Relaxed structures: CoTe2

Films of CoTe2 with (001) faces were cut to different thicknesses. Each has the bulk's composition, and bare surfaces. The in-plane lattice was held at the bulk's, and all atoms relaxed.

CoTe2 (Pnnm), spin-polarized, relaxed in PBE (Quantum ESPRESSO):
{"group": "Pnnm", "cell": {"a": 5.357, "b": 6.341, "c": 3.941}, "sites": [["Co", "2a", 0, 0, 0], ["Te", "4g", 0.2272, 0.3616, 0]]}

The (001) surface of CoTe2 (Pnnm), 3.9 Å film, spin-polarized, relaxed in PBE (Quantum ESPRESSO):
6
Lattice="5.3567 0 0 0 6.3418 0 0 0 14.9599" pbc="T T F"
Te 0.972 2.034 6.369
Te 4.385 4.308 6.369
Co 0 0 7.338
Co 2.678 3.171 7.622
Te 3.65 1.137 8.591
Te 1.707 5.205 8.591

The (001) surface of CoTe2 (Pnnm), 5.9 Å film, spin-polarized, relaxed in PBE (Quantum ESPRESSO):
9
Lattice="5.3567 0 0 0 6.3418 0 0 0 16.9197" pbc="T T F"
Te 1.099 2.212 6.514
Te 4.258 4.13 6.514
Co 0 0 6.998
Te 3.718 0.967 8.46
Co 2.678 3.171 8.46
Te 1.639 5.375 8.46
Co 0 0 9.922
Te 1.099 2.212 10.406
Te 4.258 4.13 10.406

The (001) surface of CoTe2 (Pnnm), 7.8 Å film, spin-polarized, relaxed in PBE (Quantum ESPRESSO):
12
Lattice="5.3567 0 0 0 6.3418 0 0 0 18.8796" pbc="T T F"
Te 1.116 2.174 6.496
Te 4.241 4.168 6.496
Co 0 0 6.926
Co 2.678 3.171 8.443
Te 3.822 0.9 8.536
Te 1.535 5.442 8.536
Te 1.144 2.271 10.344
Te 4.213 4.071 10.344
Co 0 0 10.437
Co 2.678 3.171 11.953
Te 3.794 0.997 12.383
Te 1.563 5.344 12.383

The (001) surface of CoTe2 (Pnnm), 9.8 Å film, spin-polarized, relaxed in PBE (Quantum ESPRESSO):
15
Lattice="5.3567 0 0 0 6.3418 0 0 0 20.8395" pbc="T T F"
Te 1.123 2.18 6.499
Te 4.233 4.161 6.499
Co 0 0 6.923
Te 3.824 0.908 8.517
Co 2.678 3.171 8.463
Te 1.533 5.434 8.517
Co 0 0 10.42
Te 1.215 2.303 10.42
Te 4.142 4.039 10.42
Te 3.824 0.908 12.322
Te 1.533 5.434 12.322
Co 2.678 3.171 12.376
Co 0 0 13.917
Te 1.123 2.18 14.34
Te 4.233 4.161 14.34
